Relaxed structures: MgZnO2

In MgZnO2, every Zn atom was replaced by Cu or Ge. Each began in the structure of MgZnO2, and the atoms and the lattice relaxed within its symmetry.

MgCuO2 (Cm), spin-polarized, relaxed in PBE (Quantum ESPRESSO):
{"group": "Cm", "cell": {"a": 11.894, "b": 3.266, "c": 5.63, "beta": 118.14}, "sites": [["Cu", "2a", 0.2476, 0, 0.5798], ["Cu", "2a", 0.4981, 0, 0.1633], ["Mg", "2a", 0.0003, 0, 0.6759], ["Mg", "2a", 0.2516, 0.5, 0.0852], ["O", "2a", 0.057, 0, 0.3887], ["O", "2a", 0.0644, 0.5, 0.8912], ["O", "2a", 0.3095, 0, 0.9775], ["O", "2a", 0.311, 0.5, 0.4778]]}
